Relaxed structures: AlB4N5

Hydrostatic pressure was applied to AlB4N5. The atoms and the lattice relaxed at each pressure.

AlB4N5 (R3m), relaxed in r2SCAN (VASP):
{"group": "R3m", "cell": {"a": 2.672, "c": 32.858}, "sites": [["Al", "3a", 0, 0, 0.0004], ["B", "3a", 0, 0, 0.1974], ["B", "3a", 0, 0, 0.4046], ["B", "3a", 0, 0, 0.5939], ["B", "3a", 0, 0, 0.8011], ["N", "3a", 0, 0, 0.1504], ["N", "3a", 0, 0, 0.3581], ["N", "3a", 0, 0, 0.5468], ["N", "3a", 0, 0, 0.7541], ["N", "3a", 0, 0, 0.9431]]}

AlB4N5 (R3m), relaxed in r2SCAN-L (VASP):
{"group": "R3m", "cell": {"a": 2.675, "c": 32.894}, "sites": [["Al", "3a", 0, 0, 0.9996], ["B", "3a", 0, 0, 0.1989], ["B", "3a", 0, 0, 0.4061], ["B", "3a", 0, 0, 0.5954], ["B", "3a", 0, 0, 0.8025], ["N", "3a", 0, 0, 0.0569], ["N", "3a", 0, 0, 0.2459], ["N", "3a", 0, 0, 0.4532], ["N", "3a", 0, 0, 0.6419], ["N", "3a", 0, 0, 0.8496]]}

AlB4N5 (R3m), at 5 GPa, relaxed in r2SCAN (VASP):
{"group": "R3m", "cell": {"a": 2.658, "c": 32.717}, "sites": [["Al", "3a", 0, 0, 0.0003], ["B", "3a", 0, 0, 0.1975], ["B", "3a", 0, 0, 0.4046], ["B", "3a", 0, 0, 0.5939], ["B", "3a", 0, 0, 0.8011], ["N", "3a", 0, 0, 0.1504], ["N", "3a", 0, 0, 0.3581], ["N", "3a", 0, 0, 0.5468], ["N", "3a", 0, 0, 0.7541], ["N", "3a", 0, 0, 0.9431]]}

AlB4N5 (R3m), at 5 GPa, relaxed in PBEsol (VASP):
{"group": "R3m", "cell": {"a": 2.651, "c": 32.743}, "sites": [["Al", "3a", 0, 0, 0.9999], ["B", "3a", 0, 0, 0.1988], ["B", "3a", 0, 0, 0.4063], ["B", "3a", 0, 0, 0.5951], ["B", "3a", 0, 0, 0.8026], ["N", "3a", 0, 0, 0.0573], ["N", "3a", 0, 0, 0.2457], ["N", "3a", 0, 0, 0.4534], ["N", "3a", 0, 0, 0.6415], ["N", "3a", 0, 0, 0.8496]]}

AlB4N5 (R3m), at 5 GPa, relaxed in r2SCAN-L (VASP):
{"group": "R3m", "cell": {"a": 2.661, "c": 32.748}, "sites": [["Al", "3a", 0, 0, 0.9997], ["B", "3a", 0, 0, 0.1989], ["B", "3a", 0, 0, 0.4061], ["B", "3a", 0, 0, 0.5953], ["B", "3a", 0, 0, 0.8025], ["N", "3a", 0, 0, 0.0569], ["N", "3a", 0, 0, 0.2459], ["N", "3a", 0, 0, 0.4532], ["N", "3a", 0, 0, 0.6419], ["N", "3a", 0, 0, 0.8496]]}

AlB4N5 (R3m), at 10 GPa, relaxed in r2SCAN (VASP):
{"group": "R3m", "cell": {"a": 2.645, "c": 32.582}, "sites": [["Al", "3a", 0, 0, 0.9998], ["B", "3a", 0, 0, 0.1988], ["B", "3a", 0, 0, 0.4061], ["B", "3a", 0, 0, 0.5953], ["B", "3a", 0, 0, 0.8025], ["N", "3a", 0, 0, 0.0569], ["N", "3a", 0, 0, 0.2459], ["N", "3a", 0, 0, 0.4533], ["N", "3a", 0, 0, 0.6418], ["N", "3a", 0, 0, 0.8496]]}

AlB4N5 (R3m), at 10 GPa, relaxed in PBEsol (VASP):
{"group": "R3m", "cell": {"a": 2.638, "c": 32.606}, "sites": [["Al", "3a", 0, 0, 0], ["B", "3a", 0, 0, 0.1987], ["B", "3a", 0, 0, 0.4063], ["B", "3a", 0, 0, 0.595], ["B", "3a", 0, 0, 0.8025], ["N", "3a", 0, 0, 0.0573], ["N", "3a", 0, 0, 0.2457], ["N", "3a", 0, 0, 0.4534], ["N", "3a", 0, 0, 0.6414], ["N", "3a", 0, 0, 0.8496]]}

AlB4N5 (R3m), at 10 GPa, relaxed in r2SCAN-L (VASP):
{"group": "R3m", "cell": {"a": 2.647, "c": 32.609}, "sites": [["Al", "3a", 0, 0, 0.0002], ["B", "3a", 0, 0, 0.1975], ["B", "3a", 0, 0, 0.4047], ["B", "3a", 0, 0, 0.5939], ["B", "3a", 0, 0, 0.8012], ["N", "3a", 0, 0, 0.1504], ["N", "3a", 0, 0, 0.3582], ["N", "3a", 0, 0, 0.5467], ["N", "3a", 0, 0, 0.7541], ["N", "3a", 0, 0, 0.9431]]}

AlB4N5 (R3m), at 15 GPa, relaxed in r2SCAN (VASP):
{"group": "R3m", "cell": {"a": 2.632, "c": 32.454}, "sites": [["Al", "3a", 0, 0, 0.9999], ["B", "3a", 0, 0, 0.1988], ["B", "3a", 0, 0, 0.4061], ["B", "3a", 0, 0, 0.5953], ["B", "3a", 0, 0, 0.8025], ["N", "3a", 0, 0, 0.0569], ["N", "3a", 0, 0, 0.2459], ["N", "3a", 0, 0, 0.4533], ["N", "3a", 0, 0, 0.6418], ["N", "3a", 0, 0, 0.8496]]}

AlB4N5 (R3m), at 15 GPa, relaxed in PBEsol (VASP):
{"group": "R3m", "cell": {"a": 2.625, "c": 32.475}, "sites": [["Al", "3a", 0, 0, 0], ["B", "3a", 0, 0, 0.1987], ["B", "3a", 0, 0, 0.4063], ["B", "3a", 0, 0, 0.595], ["B", "3a", 0, 0, 0.8025], ["N", "3a", 0, 0, 0.0573], ["N", "3a", 0, 0, 0.2457], ["N", "3a", 0, 0, 0.4534], ["N", "3a", 0, 0, 0.6414], ["N", "3a", 0, 0, 0.8496]]}

AlB4N5 (R3m), at 15 GPa, relaxed in r2SCAN-L (VASP):
{"group": "R3m", "cell": {"a": 2.634, "c": 32.478}, "sites": [["Al", "3a", 0, 0, 0.0001], ["B", "3a", 0, 0, 0.1975], ["B", "3a", 0, 0, 0.4047], ["B", "3a", 0, 0, 0.5939], ["B", "3a", 0, 0, 0.8012], ["N", "3a", 0, 0, 0.1504], ["N", "3a", 0, 0, 0.3582], ["N", "3a", 0, 0, 0.5467], ["N", "3a", 0, 0, 0.7541], ["N", "3a", 0, 0, 0.943]]}

AlB4N5 (R3m), at 20 GPa, relaxed in r2SCAN (VASP):
{"group": "R3m", "cell": {"a": 2.62, "c": 32.331}, "sites": [["Al", "3a", 0, 0, 0], ["B", "3a", 0, 0, 0.1988], ["B", "3a", 0, 0, 0.4061], ["B", "3a", 0, 0, 0.5952], ["B", "3a", 0, 0, 0.8025], ["N", "3a", 0, 0, 0.057], ["N", "3a", 0, 0, 0.2459], ["N", "3a", 0, 0, 0.4533], ["N", "3a", 0, 0, 0.6418], ["N", "3a", 0, 0, 0.8496]]}

AlB4N5 (R3m), at 20 GPa, relaxed in PBEsol (VASP):
{"group": "R3m", "cell": {"a": 2.613, "c": 32.351}, "sites": [["Al", "3a", 0, 0, 0.9999], ["B", "3a", 0, 0, 0.1975], ["B", "3a", 0, 0, 0.405], ["B", "3a", 0, 0, 0.5937], ["B", "3a", 0, 0, 0.8013], ["N", "3a", 0, 0, 0.1504], ["N", "3a", 0, 0, 0.3586], ["N", "3a", 0, 0, 0.5466], ["N", "3a", 0, 0, 0.7543], ["N", "3a", 0, 0, 0.9426]]}

AlB4N5 (R3m), at 20 GPa, relaxed in r2SCAN-L (VASP):
{"group": "R3m", "cell": {"a": 2.622, "c": 32.353}, "sites": [["Al", "3a", 0, 0, 0], ["B", "3a", 0, 0, 0.1988], ["B", "3a", 0, 0, 0.4061], ["B", "3a", 0, 0, 0.5952], ["B", "3a", 0, 0, 0.8025], ["N", "3a", 0, 0, 0.057], ["N", "3a", 0, 0, 0.2459], ["N", "3a", 0, 0, 0.4533], ["N", "3a", 0, 0, 0.6418], ["N", "3a", 0, 0, 0.8496]]}
